Relaxed structures: Li2Zn

Films of Li2Zn with (11-20) faces were cut to different thicknesses. Each has the bulk's composition, and bare surfaces. The in-plane lattice was held at the bulk's, and all atoms relaxed.

Li2Zn (R3m), relaxed in PBE (VASP):
{"group": "R3m", "cell": {"a": 2.834, "c": 21.386}, "sites": [["Li", "3a", 0, 0, 0.0041], ["Li", "3a", 0, 0, 0.2182], ["Zn", "3a", 0, 0, 0.7778]]}

The (11-20) surface of Li2Zn (R3m), 5.7 Å film, relaxed in PBE (VASP):
12
Lattice="7.3181 0.022 0 -1.1146 4.7865 0 0 0 17.2701" pbc="T T F"
Li -0.283 2.373 6.187
Li 3.746 3.538 6.156
Zn 2.131 1.366 6.943
Zn 1.571 3.747 7.633
Li 4.546 1.127 7.948
Li -0.976 4.646 7.939
Li -0.419 2.252 9.332
Li 3.989 3.52 9.322
Zn 2.128 1.354 9.637
Zn 1.574 3.759 10.327
Li 4.303 1.145 11.115
Li -0.841 4.766 11.083

The (11-20) surface of Li2Zn (R3m), 7.1 Å film, relaxed in PBE (VASP):
15
Lattice="7.3181 0.022 0 -1.1146 4.7865 0 0 0 18.6935" pbc="T T F"
Li 0.203 2.519 5.893
Li 3.189 3.869 5.89
Zn 2.255 0.805 6.654
Li 4.454 1.886 7.745
Li 6.258 4.537 7.745
Zn 1.695 3.201 7.969
Zn 2.252 0.808 9.347
Li -0.32 2.117 9.347
Li 3.711 4.283 9.347
Zn 1.695 3.201 10.724
Li 4.454 1.886 10.948
Li 6.258 4.537 10.949
Zn 2.255 0.805 12.04
Li 0.203 2.519 12.801
Li 3.189 3.869 12.803

The (11-20) surface of Li2Zn (R3m), 8.5 Å film, relaxed in PBE (VASP):
18
Lattice="7.3181 0.022 0 -1.1146 4.7865 0 0 0 20.1169" pbc="T T F"
Li -0.276 2.398 6.149
Li 3.672 3.505 6.13
Zn 1.962 1.717 7.419
Zn 1.521 4.098 7.689
Li 6.193 4.615 7.748
Li 4.643 1.207 7.755
Li -0.335 2.201 9.183
Li 3.999 3.483 9.165
Zn 2.321 0.796 9.754
Zn 1.763 3.189 10.362
Li -0.892 4.595 10.934
Li 4.556 1.09 10.952
Zn 2.078 1.705 12.427
Li 6.75 2.222 12.369
Li 4.086 3.6 12.362
Zn 1.405 4.11 12.698
Li 0.281 0.005 13.968
Li 4.229 1.112 13.987

The (11-20) surface of Li2Zn (R3m), 10.0 Å film, relaxed in PBE (VASP):
21
Lattice="7.3181 0.022 0 -1.1146 4.7865 0 0 0 21.5403" pbc="T T F"
Li -0.222 2.38 5.84
Li 3.692 3.572 5.851
Zn 2.015 1.768 7.184
Zn 1.462 4.155 7.235
Li 4.651 1.326 7.581
Li 6.14 4.62 7.573
Li -0.085 2.341 8.934
Li 3.561 3.547 8.991
Zn 2.372 0.646 9.487
Li 4.742 1.402 10.77
Zn 1.662 3.012 10.77
Li 6.232 4.536 10.77
Zn 2.372 0.646 12.053
Li 3.561 3.547 12.55
Li -0.085 2.341 12.606
Li 4.651 1.326 13.959
Li 6.14 4.62 13.968
Zn 1.462 4.155 14.305
Zn 2.015 1.768 14.356
Li -0.222 2.38 15.7
Li 3.692 3.572 15.689
